Trigonal Li2IrWO6 from first principles

Li2IrWO6 was modelled from Li2IrReO6 (R-3; itself made from LiOsO3 by substitution) by replacing Re by W.

PBE: plane-wave DFT (VASP), gave the structure
PET-OMat-S: machine-learned potential, relaxed for itself

Computing times, on virtual CPUs of a shared server
Method | k-points | One run
PBE (VASP) | 8×8×8 | 4.4 min on 2 CPUs
PET-OMat-S | n/a | under 1 s on 1 CPU
One run is the wall time to compute the 10-atom cell from scratch, at fixed geometry with those k-points, plus any analysis of its bands, orbitals and charges, which differs between methods.

The density of states is a broadened average over interpolated bands, and can be 20% or more from the value at the Fermi level itself. PBE often misses the gap of magnetic compounds like this one. Bulk Li2IrWO6 was computed with parallel spins. At its relaxed geometry under PBE, one antiparallel start ends about 35 meV per magnetic atom higher, and no other order was tried.

The crystal is trigonal, R-3 (No. 148, hexagonal axes), with a = 5.157 Å, c = 13.504 Å. Its sites are Li 6c (0, 0, 0.2724); O 18f (0.0499, 0.3424, 0.0835); W 3b (0, 0, 1/2); Ir 3a (0, 0, 0).

Property | PBE | PET-OMat-S
Formation energy (eV/atom) | −1.713 | n/a
Spin moment per atom (μB) | 0.10 | n/a
Volume per atom (Å³) | 10.37 | 10.43
Bulk modulus (GPa) | n/a | 153
Density of states at E_F (states/eV per atom) | 0.47 | n/a

It has no band gap in PBE, and the states at the Fermi level are mainly Ir d and O p.

At 0 K, PET-OMat-S finds no imaginary vibration in a supercell of 80 atoms.